Relaxed structures: MnPd

In MnPd, one Pd atom in 16 was replaced by Li, Co or Ni. All runs used one cell of 32 atoms, in which the atoms and the lattice relaxed.

MnPd (Pm-3m), spin-polarized, relaxed in PBEsol:
{"group": "Pm-3m", "cell": {"a": 3.05}, "sites": [["Mn", "1a", 0, 0, 0], ["Pd", "1b", 0.5, 0.5, 0.5]]}

Li substituting for Pd in MnPd (Pm-3m), 1 in 16, spin-polarized, relaxed in PBEsol:
{"group": "Fm-3m", "cell": {"a": 12.195}, "sites": [["Li", "4b", 0, 0, 0.5], ["Mn", "32f", 0.1248, 0.1248, 0.1248], ["Mn", "32f", 0.1248, 0.1248, 0.3752], ["Pd", "4a", 0, 0, 0], ["Pd", "8c", 0.25, 0.25, 0.25], ["Pd", "24d", 0, 0.25, 0.25], ["Pd", "24e", 0, 0, 0.2507]]}

Li substituting for Pd in MnPd (Pm-3m), 1 in 16, spin-polarized, relaxed in r2SCAN:
{"group": "Fm-3m", "cell": {"a": 12.435}, "sites": [["Li", "4b", 0, 0, 0.5], ["Mn", "32f", 0.1247, 0.1247, 0.1247], ["Mn", "32f", 0.1255, 0.1255, 0.3745], ["Pd", "4a", 0, 0, 0], ["Pd", "8c", 0.25, 0.25, 0.25], ["Pd", "24d", 0, 0.25, 0.25], ["Pd", "24e", 0, 0, 0.2511]]}

Co substituting for Pd in MnPd (Pm-3m), 1 in 16, spin-polarized, relaxed in PBEsol:
{"group": "Fm-3m", "cell": {"a": 12.143}, "sites": [["Co", "4b", 0, 0, 0.5], ["Mn", "32f", 0.1209, 0.1209, 0.3791], ["Mn", "32f", 0.1255, 0.1255, 0.1255], ["Pd", "4a", 0, 0, 0], ["Pd", "8c", 0.25, 0.25, 0.25], ["Pd", "24d", 0, 0.25, 0.25], ["Pd", "24e", 0, 0, 0.2488]]}

Ni substituting for Pd in MnPd (Pm-3m), 1 in 16, spin-polarized, relaxed in PBEsol:
{"group": "Fm-3m", "cell": {"a": 12.158}, "sites": [["Mn", "32f", 0.1215, 0.1215, 0.3785], ["Mn", "32f", 0.1254, 0.1254, 0.1254], ["Ni", "4b", 0, 0, 0.5], ["Pd", "4a", 0, 0, 0], ["Pd", "8c", 0.25, 0.25, 0.25], ["Pd", "24d", 0, 0.25, 0.25], ["Pd", "24e", 0, 0, 0.249]]}

Ni substituting for Pd in MnPd (Pm-3m), 1 in 16, spin-polarized, relaxed in r2SCAN:
{"group": "Fm-3m", "cell": {"a": 12.391}, "sites": [["Mn", "32f", 0.1222, 0.1222, 0.3778], ["Mn", "32f", 0.1254, 0.1254, 0.1254], ["Ni", "4b", 0, 0, 0.5], ["Pd", "4a", 0, 0, 0], ["Pd", "8c", 0.25, 0.25, 0.25], ["Pd", "24d", 0, 0.25, 0.25], ["Pd", "24e", 0, 0, 0.2496]]}
